Relaxed structures: In2GaAlSb4

In In2GaAlSb4, one Ga atom in 4 was replaced by Si, Zn or Ge. All runs used one cell of 32 atoms, in which the atoms and the lattice relaxed.

Si substituting for Ga in In2GaAlSb4 (Pmm2), 1 in 4, relaxed in PBEsol (VASP):
{"group": "Fmm2", "cell": {"a": 17.923, "b": 17.928, "c": 12.701}, "sites": [["Al", "8b", 0.25, 0.25, 0.4999], ["Al", "8c", 0, 0.2492, 0.9974], ["Ga", "4a", 0, 0, 0.5], ["Ga", "8d", 0.2494, 0, 0.0029], ["In", "16e", 0.1236, 0.1254, 0.7501], ["In", "16e", 0.1259, 0.1231, 0.25], ["Sb", "8c", 0, 0.1225, 0.1152], ["Sb", "8c", 0, 0.1255, 0.6153], ["Sb", "8d", 0.1232, 0, 0.8852], ["Sb", "8d", 0.1259, 0, 0.3853], ["Sb", "16e", 0.1251, 0.2494, 0.3819], ["Sb", "16e", 0.2494, 0.1248, 0.6176], ["Si", "4a", 0, 0, 0.9995]]}

Zn substituting for Ga in In2GaAlSb4 (Pmm2), 1 in 4, relaxed in PBEsol (VASP):
{"group": "Fmm2", "cell": {"a": 17.775, "b": 17.853, "c": 12.703}, "sites": [["Al", "8b", 0.25, 0.25, 0.4996], ["Al", "8c", 0, 0.2499, 0.0018], ["Ga", "4a", 0, 0, 0.5011], ["Ga", "8d", 0.2497, 0, 0.9983], ["In", "16e", 0.1234, 0.1255, 0.2495], ["In", "16e", 0.126, 0.1229, 0.7513], ["Sb", "8c", 0, 0.1233, 0.114], ["Sb", "8c", 0, 0.124, 0.6176], ["Sb", "8d", 0.1232, 0, 0.8861], ["Sb", "8d", 0.1245, 0, 0.3824], ["Sb", "16e", 0.1248, 0.2495, 0.8825], ["Sb", "16e", 0.2495, 0.1241, 0.1161], ["Zn", "4a", 0, 0, 0.002]]}

Ge substituting for Ga in In2GaAlSb4 (Pmm2), 1 in 4, relaxed in PBEsol (VASP):
{"group": "Fmm2", "cell": {"a": 17.947, "b": 17.948, "c": 12.718}, "sites": [["Al", "8b", 0.25, 0.25, 0.0002], ["Al", "8d", 0.2498, 0, 0.5022], ["Ga", "4a", 0, 0, 0.5], ["Ga", "8c", 0, 0.2496, 0.4975], ["Ge", "4a", 0, 0, 0.0006], ["In", "16e", 0.1237, 0.1262, 0.7494], ["In", "16e", 0.1257, 0.1242, 0.2505], ["Sb", "8c", 0, 0.1253, 0.6152], ["Sb", "8c", 0, 0.1262, 0.1174], ["Sb", "8d", 0.1249, 0, 0.3841], ["Sb", "8d", 0.1254, 0, 0.8821], ["Sb", "16e", 0.1248, 0.2497, 0.3829], ["Sb", "16e", 0.2497, 0.1252, 0.6176]]}
